Relaxed structures: RuNi2Sn

In RuNi2Sn, every Sn atom was replaced by Ge, Cd or Pb. Each began in the structure of RuNi2Sn, and the atoms and the lattice relaxed within its symmetry.

RuNi2Sn (Fm-3m), unstable to distortion according to a learned potential, relaxed in PBEsol (VASP):
{"group": "Fm-3m", "cell": {"a": 5.972}, "sites": [["Ni", "8c", 0.25, 0.25, 0.25], ["Ru", "4b", 0, 0, 0.5], ["Sn", "4a", 0, 0, 0]]}

RuNi2Sn (Fm-3m), unstable to distortion according to a learned potential, relaxed in SCAN (VASP):
{"group": "Fm-3m", "cell": {"a": 5.962}, "sites": [["Ni", "8c", 0.25, 0.25, 0.25], ["Ru", "4b", 0, 0, 0.5], ["Sn", "4a", 0, 0, 0]]}

RuNi2Sn (Fm-3m), unstable to distortion according to a learned potential, relaxed in RPBE (SIESTA):
{"group": "Fm-3m", "cell": {"a": 6.12}, "sites": [["Ni", "8c", 0.25, 0.25, 0.25], ["Ru", "4b", 0, 0, 0.5], ["Sn", "4a", 0, 0, 0]]}

RuNi2Ge (Fm-3m), unstable to distortion according to a learned potential, relaxed in PBEsol (VASP):
{"group": "Fm-3m", "cell": {"a": 5.772}, "sites": [["Ge", "4a", 0, 0, 0], ["Ni", "8c", 0.25, 0.25, 0.25], ["Ru", "4b", 0, 0, 0.5]]}

RuNi2Ge (Fm-3m), unstable to distortion according to a learned potential, relaxed in SCAN (VASP):
{"group": "Fm-3m", "cell": {"a": 5.764}, "sites": [["Ge", "4a", 0, 0, 0], ["Ni", "8c", 0.25, 0.25, 0.25], ["Ru", "4b", 0, 0, 0.5]]}

RuNi2Ge (Fm-3m), unstable to distortion according to a learned potential, relaxed in RPBE (SIESTA):
{"group": "Fm-3m", "cell": {"a": 5.907}, "sites": [["Ge", "4a", 0, 0, 0], ["Ni", "8c", 0.25, 0.25, 0.25], ["Ru", "4b", 0, 0, 0.5]]}

RuNi2Cd (Fm-3m), spin-polarized, unstable to distortion according to a learned potential, relaxed in PBE (GPAW):
{"group": "Fm-3m", "cell": {"a": 6.056}, "sites": [["Cd", "4a", 0, 0, 0], ["Ni", "8c", 0.25, 0.25, 0.25], ["Ru", "4b", 0, 0, 0.5]]}

RuNi2Cd (Fm-3m), spin-polarized, unstable to distortion according to a learned potential, relaxed in SCAN (VASP) (doubtful):
{"group": "Fm-3m", "cell": {"a": 5.996}, "sites": [["Cd", "4a", 0, 0, 0], ["Ni", "8c", 0.25, 0.25, 0.25], ["Ru", "4b", 0, 0, 0.5]]}

RuNi2Cd (Fm-3m), spin-polarized, unstable to distortion according to a learned potential, relaxed in RPBE (SIESTA):
{"group": "Fm-3m", "cell": {"a": 6.129}, "sites": [["Cd", "4a", 0, 0, 0], ["Ni", "8c", 0.25, 0.25, 0.25], ["Ru", "4b", 0, 0, 0.5]]}

RuNi2Ge (Fm-3m), held on the lattice of RuNi2Sn, spin-polarized, relaxed in PBEsol (VASP):
{"group": "Fm-3m", "cell": {"a": 5.972}, "sites": [["Ge", "4a", 0, 0, 0], ["Ni", "8c", 0.25, 0.25, 0.25], ["Ru", "4b", 0, 0, 0.5]]}

RuNi2Ge (Fm-3m), held on the lattice of RuNi2Sn, spin-polarized, relaxed in PBE (GPAW):
{"group": "Fm-3m", "cell": {"a": 6.053}, "sites": [["Ge", "4a", 0, 0, 0], ["Ni", "8c", 0.25, 0.25, 0.25], ["Ru", "4b", 0, 0, 0.5]]}

RuNi2Ge (Fm-3m), held on the lattice of RuNi2Sn, spin-polarized, relaxed in SCAN (VASP) (doubtful):
{"group": "Fm-3m", "cell": {"a": 5.962}, "sites": [["Ge", "4a", 0, 0, 0], ["Ni", "8c", 0.25, 0.25, 0.25], ["Ru", "4b", 0, 0, 0.5]]}

RuNi2Ge (Fm-3m), held on the lattice of RuNi2Sn, spin-polarized, relaxed in RPBE (SIESTA) (doubtful):
{"group": "Fm-3m", "cell": {"a": 6.12}, "sites": [["Ge", "4a", 0, 0, 0], ["Ni", "8c", 0.25, 0.25, 0.25], ["Ru", "4b", 0, 0, 0.5]]}
